Relaxed structures: NiAl2

In NiAl2, every Al atom was replaced by Ti, Ga or Sn. Each began in the structure of NiAl2, and the atoms and the lattice relaxed within its symmetry.

NiAl2 (P-3m1), relaxed in RPBE (VASP):
{"group": "P-3m1", "cell": {"a": 2.826, "c": 6.151}, "sites": [["Al", "2d", "1/3", "2/3", 0.8075], ["Ni", "1b", 0, 0, 0.5]]}

NiTi2 (P-3m1), unstable to distortion according to a learned potential, relaxed in PBEsol (our DFT code):
{"group": "P-3m1", "cell": {"a": 2.838, "c": 6.194}, "sites": [["Ni", "1b", 0, 0, 0.5], ["Ti", "2d", "1/3", "2/3", 0.8189]]}

NiTi2 (P-3m1), unstable to distortion according to a learned potential, relaxed in RPBE (VASP):
{"group": "P-3m1", "cell": {"a": 2.908, "c": 6.335}, "sites": [["Ni", "1b", 0, 0, 0.5], ["Ti", "2d", "1/3", "2/3", 0.8197]]}

NiTi2 (P-3m1), unstable to distortion according to a learned potential, relaxed in r2SCAN (our DFT code):
{"group": "P-3m1", "cell": {"a": 2.87, "c": 6.22}, "sites": [["Ni", "1b", 0, 0, 0.5], ["Ti", "2d", "1/3", "2/3", 0.8173]]}

NiTi2 (P-3m1), unstable to distortion according to a learned potential, relaxed in PBE (CP2K):
{"group": "P-3m1", "cell": {"a": 2.889, "c": 6.27}, "sites": [["Ni", "1b", 0, 0, 0.5], ["Ti", "2d", "1/3", "2/3", 0.8185]]}

NiGa2 (P-3m1), unstable to distortion according to a learned potential, relaxed in RPBE (VASP):
{"group": "P-3m1", "cell": {"a": 2.925, "c": 6.106}, "sites": [["Ga", "2d", "1/3", "2/3", 0.806], ["Ni", "1b", 0, 0, 0.5]]}

NiGa2 (P-3m1), unstable to distortion according to a learned potential, relaxed in r2SCAN (our DFT code):
{"group": "P-3m1", "cell": {"a": 2.844, "c": 5.969}, "sites": [["Ga", "2d", "1/3", "2/3", 0.8065], ["Ni", "1b", 0, 0, 0.5]]}

NiGa2 (P-3m1), unstable to distortion according to a learned potential, relaxed in PBE (CP2K):
{"group": "P-3m1", "cell": {"a": 2.907, "c": 6.051}, "sites": [["Ga", "2d", "1/3", "2/3", 0.806], ["Ni", "1b", 0, 0, 0.5]]}

NiSn2 (P-3m1), unstable to distortion according to a learned potential, relaxed in RPBE (VASP):
{"group": "P-3m1", "cell": {"a": 3.525, "c": 5.991}, "sites": [["Ni", "1b", 0, 0, 0.5], ["Sn", "2d", "1/3", "2/3", 0.78]]}

NiSn2 (P-3m1), unstable to distortion according to a learned potential, relaxed in r2SCAN (our DFT code):
{"group": "P-3m1", "cell": {"a": 3.469, "c": 5.836}, "sites": [["Ni", "1b", 0, 0, 0.5], ["Sn", "2d", "1/3", "2/3", 0.7807]]}

NiSn2 (P-3m1), unstable to distortion according to a learned potential, relaxed in PBE (CP2K):
{"group": "P-3m1", "cell": {"a": 3.554, "c": 5.946}, "sites": [["Ni", "1b", 0, 0, 0.5], ["Sn", "2d", "1/3", "2/3", 0.7786]]}

NiGa2 (P-3m1), held on the lattice of NiAl2, relaxed in PBEsol (our DFT code):
{"group": "P-3m1", "cell": {"a": 2.779, "c": 6.055}, "sites": [["Ga", "2d", "1/3", "2/3", 0.8065], ["Ni", "1b", 0, 0, 0.5]]}

NiGa2 (P-3m1), held on the lattice of NiAl2, relaxed in RPBE (VASP):
{"group": "P-3m1", "cell": {"a": 2.826, "c": 6.15}, "sites": [["Ga", "2d", "1/3", "2/3", 0.8077], ["Ni", "1b", 0, 0, 0.5]]}

NiGa2 (P-3m1), held on the lattice of NiAl2, relaxed in r2SCAN (our DFT code):
{"group": "P-3m1", "cell": {"a": 2.771, "c": 6.067}, "sites": [["Ga", "2d", "1/3", "2/3", 0.8068], ["Ni", "1b", 0, 0, 0.5]]}

NiGa2 (P-3m1), held on the lattice of NiAl2, relaxed in PBE (CP2K):
{"group": "P-3m1", "cell": {"a": 2.802, "c": 6.108}, "sites": [["Ga", "2d", "1/3", "2/3", 0.8078], ["Ni", "1b", 0, 0, 0.5]]}
